Computed properties of InB4P2As3 (Imm2)

InB4P2As3 was modelled from InGa4P2Sb3 (Imm2; itself made from GaSb by substitution) by replacing Sb by As, then replacing Ga by B.

Method
Structure relaxed by r2SCAN in the program VASP. Relaxed separately: PBEsol (VASP) and the machine-learned potential PET-MAD-S 1.6.

Computing times, on virtual CPUs of a shared Intel Xeon server
Method | k-points | One run
r2SCAN (VASP) | 9×9×9 | 3.1 min on 4 CPUs
PBEsol (VASP) | 9×9×9 | 2.2 min on 2 CPUs
OFR2 (VASP) | 9×9×9 | 3.8 min on 2 CPUs
SCAN (VASP) | 9×9×9 | 3.8 min on 12 CPUs
HSE06 (VASP) | 5×5×5 | 14 min on 16 CPUs
PET-MAD-S 1.6 | n/a | under 1 s on 1 CPU
One run is the wall time to compute the 10-atom cell from scratch, at fixed geometry with those k-points, plus any analysis of its bands, orbitals and charges, which differs between methods.

The formation energy's elemental references include orthorhombic P. The density of states is a broadened average over interpolated bands, and can be 20% or more from the value at the Fermi level itself.

Structure
The crystal is orthorhombic (Imm2). Its primitive cell in POSCAR format:
InB4P2As3
1.0
0 0 3.368
0 4.8785 0
-9.1009 2.4392 -1.684
P B In As
2 4 1 3
Direct
0.7961 0.9413 0.5922
0.2039 0.5335 0.4078
0.2882 0.716 0.5763
0.8821 0.1039 0.7642
0.1179 0.8681 0.2358
0.7118 0.2923 0.4237
0.5 0.4705 0
0.3756 0.3553 0.7513
0 0.8626 0
0.6244 0.1066 0.2487

Properties
Formation energy (eV/atom): r2SCAN gives −0.050, PBEsol gives 0.006, PET-MAD-S 1.6 gives −0.070
Volume per atom (Å³): r2SCAN gives 14.95, PBEsol gives 14.71, PET-MAD-S 1.6 gives 14.93
Bulk modulus (GPa): PET-MAD-S 1.6 gives 121
Density of states at E_F (states/eV per atom): r2SCAN gives 0.09, PBEsol gives 0.14

It has no band gap in r2SCAN. Local-orbital vdW-DF in the program SIESTA disagrees on the volume per atom, giving 16.15 Å³.

Stability
At 0 K, PET-MAD-S 1.6 finds no imaginary vibration in a supercell of 80 atoms.